Relaxed structures: NdPt3

In NdPt3, every Nd atom was replaced by Y, Cd, La or Lu. Each began in the structure of NdPt3, and the atoms and the lattice relaxed within its symmetry.

CdPt3 (Pm-3m), relaxed in PBEsol (VASP):
{"group": "Pm-3m", "cell": {"a": 3.981}, "sites": [["Cd", "1a", 0, 0, 0], ["Pt", "3c", 0, 0.5, 0.5]]}

LuPt3 (Pm-3m), relaxed in PBEsol (VASP):
{"group": "Pm-3m", "cell": {"a": 4.012}, "sites": [["Lu", "1a", 0, 0, 0], ["Pt", "3c", 0, 0.5, 0.5]]}

LuPt3 (Pm-3m), held on the lattice of NdPt3, relaxed in PBEsol (VASP):
{"group": "Pm-3m", "cell": {"a": 4.104}, "sites": [["Lu", "1a", 0, 0, 0], ["Pt", "3c", 0, 0.5, 0.5]]}
